Relaxed structures: Ag3Au3Sn2

Superlattices of Ag3Au3Sn2 and Ag3Au3In2 were built with (0001) interfaces. Each has n planes of Sn and then n of In, and n was varied. Each stands free: its atoms and lattice relaxed, so the two kinds of layer share one in-plane lattice. The two pure crystals are given unstrained, in the same structure.

Ag3Au3Sn2 (P-6m2), relaxed in r2SCAN (VASP):
{"group": "P-6m2", "cell": {"a": 6.1, "c": 4.718}, "sites": [["Ag", "3j", 0.5019, 0.0038, 0], ["Au", "3k", 0.3427, 0.1714, 0.5], ["Sn", "1a", 0, 0, 0], ["Sn", "1d", "1/3", "2/3", 0.5]]}

Ag3Au3Sn2 (P-6m2), relaxed in PBEsol (VASP):
{"group": "P-6m2", "cell": {"a": 6.006, "c": 4.699}, "sites": [["Ag", "3j", 0.5019, 0.0037, 0], ["Au", "3k", 0.3417, 0.1709, 0.5], ["Sn", "1a", 0, 0, 0], ["Sn", "1d", "1/3", "2/3", 0.5]]}

Ag3Au3InSn (P-6m2), 1 + 1 superlattice, relaxed in PBEsol (VASP):
{"group": "P-6m2", "cell": {"a": 5.974, "c": 4.681}, "sites": [["Ag", "3j", 0.0047, 0.5024, 0], ["Au", "3k", 0.1689, 0.3379, 0.5], ["In", "1a", 0, 0, 0], ["Sn", "1f", "2/3", "1/3", 0.5]]}

Ag3Au3InSn (P3m1), 2 + 2 superlattice, relaxed in PBEsol (VASP):
{"group": "P3m1", "cell": {"a": 5.928, "c": 9.498}, "sites": [["Ag", "3d", 0.0022, 0.5011, 0.0013], ["Ag", "3d", 0.0037, 0.5018, 0.4986], ["Au", "3d", 0.1692, 0.3384, 0.248], ["Au", "3d", 0.1698, 0.3397, 0.7521], ["In", "1a", 0, 0, 0.0004], ["In", "1c", "2/3", "1/3", 0.2499], ["Sn", "1a", 0, 0, 0.4995], ["Sn", "1c", "2/3", "1/3", 0.7504]]}

Ag3Au3InSn (P-6m2), 3 + 3 superlattice, relaxed in r2SCAN (VASP):
{"group": "P-6m2", "cell": {"a": 6.059, "c": 14.147}, "sites": [["Ag", "3k", 0.0055, 0.5027, 0.5], ["Ag", "6n", 0.0027, 0.5014, 0.165], ["Au", "3j", 0.1689, 0.3378, 0], ["Au", "6n", 0.1701, 0.3402, 0.331], ["In", "1e", "2/3", "1/3", 0], ["In", "2g", 0, 0, 0.1654], ["Sn", "1b", 0, 0, 0.5], ["Sn", "2i", "2/3", "1/3", 0.3326]]}

Ag3Au3InSn (P-6m2), 3 + 3 superlattice, relaxed in PBEsol (VASP):
{"group": "P-6m2", "cell": {"a": 5.957, "c": 14.127}, "sites": [["Ag", "3k", 0.0053, 0.5026, 0.5], ["Ag", "6n", 0.0026, 0.5013, 0.165], ["Au", "3j", 0.1685, 0.3371, 0], ["Au", "6n", 0.1699, 0.3397, 0.3311], ["In", "1e", "2/3", "1/3", 0], ["In", "2g", 0, 0, 0.1655], ["Sn", "1b", 0, 0, 0.5], ["Sn", "2i", "2/3", "1/3", 0.3328]]}

Ag3Au3In2 (P-6m2), relaxed in r2SCAN (VASP):
{"group": "P-6m2", "cell": {"a": 5.983, "c": 4.751}, "sites": [["Ag", "3j", 0.5009, 0.0018, 0], ["Au", "3k", 0.3371, 0.1686, 0.5], ["In", "1a", 0, 0, 0], ["In", "1d", "1/3", "2/3", 0.5]]}
